Relaxed structures: Ba2PrRuO6

A uniaxial stress strained Ba2PrRuO6 along [100]. Positive strain is tensile. The atoms and the rest of the lattice relaxed, so that the only stress is the imposed one.

Ba2PrRuO6 (P4/mmm), +4.5% uniaxial strain along [100], spin-polarized, relaxed in PBEsol (VASP) (doubtful: the run may have ended in a false, metastable or unconverged electronic or spin state):
{"group": "Pmmm", "cell": {"a": 4.146, "b": 5.761, "c": 6.161}, "sites": [["Ba", "1d", 0.5, 0, 0.5], ["Ba", "1f", 0.5, 0.5, 0], ["O", "1b", 0.5, 0, 0], ["O", "1h", 0.5, 0.5, 0.5], ["O", "4u", 0, 0.2382, 0.2377], ["Pr", "1g", 0, 0.5, 0.5], ["Ru", "1a", 0, 0, 0]]}

Ba2PrRuO6 (P4/mmm), +4.5% uniaxial strain along [100], other dimensions held, spin-polarized, relaxed in PBEsol (VASP):
{"group": "Pmmm", "cell": {"a": 4.178, "b": 5.896, "c": 6.161}, "sites": [["Ba", "1d", 0.5, 0, 0.5], ["Ba", "1f", 0.5, 0.5, 0], ["O", "1b", 0.5, 0, 0], ["O", "1h", 0.5, 0.5, 0.5], ["O", "4u", 0, 0.2363, 0.2352], ["Pr", "1g", 0, 0.5, 0.5], ["Ru", "1a", 0, 0, 0]]}
